Relaxed structures: TiRuTe

Biaxial strain was applied to TiRuTe in the (111) plane. Positive strain is tensile. Indices refer to the conventional cell of the ordered crystal (F-43m). The atoms and the rest of the lattice relaxed, so that the only stress is the imposed one.

TiRuTe (F-43m), relaxed in rSCAN (VASP):
{"group": "F-43m", "cell": {"a": 6.102}, "sites": [["Ru", "4c", 0.25, 0.25, 0.25], ["Te", "4a", 0, 0, 0], ["Ti", "4b", 0, 0, 0.5]]}

TiRuTe (F-43m), +1.5% biaxial strain in the (111) plane, relaxed in r2SCAN (VASP):
{"group": "R3m", "cell": {"a": 4.382, "c": 10.42}, "sites": [["Ru", "3a", 0, 0, 0.2515], ["Te", "3a", 0, 0, 0.9978], ["Ti", "3a", 0, 0, 0.5008]]}

TiRuTe (F-43m), +1.5% biaxial strain in the (111) plane, relaxed in PBEsol (Quantum ESPRESSO):
{"group": "R3m", "cell": {"a": 4.362, "c": 10.366}, "sites": [["Ru", "3a", 0, 0, 0.7484], ["Te", "3a", 0, 0, 0.0024], ["Ti", "3a", 0, 0, 0.4992]]}

TiRuTe (F-43m), +1.5% biaxial strain in the (111) plane, relaxed in PBE (VASP):
{"group": "R3m", "cell": {"a": 4.402, "c": 10.466}, "sites": [["Ru", "3a", 0, 0, 0.2515], ["Te", "3a", 0, 0, 0.9977], ["Ti", "3a", 0, 0, 0.5008]]}

TiRuTe (F-43m), +1.5% biaxial strain in the (111) plane, relaxed in rSCAN (VASP):
{"group": "R3m", "cell": {"a": 4.38, "c": 10.415}, "sites": [["Ru", "3a", 0, 0, 0.7486], ["Te", "3a", 0, 0, 0.0023], ["Ti", "3a", 0, 0, 0.4991]]}

TiRuTe (F-43m), +3% biaxial strain in the (111) plane, relaxed in r2SCAN (VASP):
{"group": "R3m", "cell": {"a": 4.447, "c": 10.275}, "sites": [["Ru", "3a", 0, 0, 0.747], ["Te", "3a", 0, 0, 0.0044], ["Ti", "3a", 0, 0, 0.4985]]}

TiRuTe (F-43m), +3% biaxial strain in the (111) plane, relaxed in PBEsol (Quantum ESPRESSO):
{"group": "R3m", "cell": {"a": 4.427, "c": 10.215}, "sites": [["Ru", "3a", 0, 0, 0.2532], ["Te", "3a", 0, 0, 0.9953], ["Ti", "3a", 0, 0, 0.5015]]}

TiRuTe (F-43m), +3% biaxial strain in the (111) plane, relaxed in PBE (VASP):
{"group": "R3m", "cell": {"a": 4.467, "c": 10.317}, "sites": [["Ru", "3a", 0, 0, 0.7469], ["Te", "3a", 0, 0, 0.0045], ["Ti", "3a", 0, 0, 0.4985]]}

TiRuTe (F-43m), +3% biaxial strain in the (111) plane, relaxed in rSCAN (VASP):
{"group": "R3m", "cell": {"a": 4.445, "c": 10.274}, "sites": [["Ru", "3a", 0, 0, 0.7471], ["Te", "3a", 0, 0, 0.0045], ["Ti", "3a", 0, 0, 0.4984]]}

TiRuTe (F-43m), +4.5% biaxial strain in the (111) plane, relaxed in r2SCAN (VASP):
{"group": "R3m", "cell": {"a": 4.512, "c": 10.136}, "sites": [["Ru", "3a", 0, 0, 0.7454], ["Te", "3a", 0, 0, 0.0067], ["Ti", "3a", 0, 0, 0.4979]]}

TiRuTe (F-43m), +4.5% biaxial strain in the (111) plane, relaxed in PBEsol (Quantum ESPRESSO):
{"group": "R3m", "cell": {"a": 4.491, "c": 10.069}, "sites": [["Ru", "3a", 0, 0, 0.745], ["Te", "3a", 0, 0, 0.0071], ["Ti", "3a", 0, 0, 0.4979]]}

TiRuTe (F-43m), +4.5% biaxial strain in the (111) plane, relaxed in PBE (VASP):
{"group": "R3m", "cell": {"a": 4.532, "c": 10.173}, "sites": [["Ru", "3a", 0, 0, 0.7453], ["Te", "3a", 0, 0, 0.0068], ["Ti", "3a", 0, 0, 0.4979]]}

TiRuTe (F-43m), +4.5% biaxial strain in the (111) plane, relaxed in rSCAN (VASP):
{"group": "R3m", "cell": {"a": 4.509, "c": 10.136}, "sites": [["Ru", "3a", 0, 0, 0.7455], ["Te", "3a", 0, 0, 0.0067], ["Ti", "3a", 0, 0, 0.4978]]}

TiRuTe (F-43m), +4.5% biaxial strain in the (111) plane, other dimensions held, relaxed in r2SCAN (VASP):
{"group": "R3m", "cell": {"a": 4.512, "c": 10.576}, "sites": [["Ru", "3a", 0, 0, 0.7473], ["Te", "3a", 0, 0, 0.003], ["Ti", "3a", 0, 0, 0.4997]]}

TiRuTe (F-43m), +4.5% biaxial strain in the (111) plane, other dimensions held, relaxed in PBEsol (Quantum ESPRESSO):
{"group": "R3m", "cell": {"a": 4.491, "c": 10.528}, "sites": [["Ru", "3a", 0, 0, 0.7472], ["Te", "3a", 0, 0, 0.003], ["Ti", "3a", 0, 0, 0.4998]]}

TiRuTe (F-43m), +4.5% biaxial strain in the (111) plane, other dimensions held, relaxed in PBE (VASP):
{"group": "R3m", "cell": {"a": 4.532, "c": 10.624}, "sites": [["Ru", "3a", 0, 0, 0.7473], ["Te", "3a", 0, 0, 0.0029], ["Ti", "3a", 0, 0, 0.4998]]}

TiRuTe (F-43m), +4.5% biaxial strain in the (111) plane, other dimensions held, relaxed in rSCAN (VASP):
{"group": "R3m", "cell": {"a": 4.509, "c": 10.57}, "sites": [["Ru", "3a", 0, 0, 0.7473], ["Te", "3a", 0, 0, 0.003], ["Ti", "3a", 0, 0, 0.4997]]}
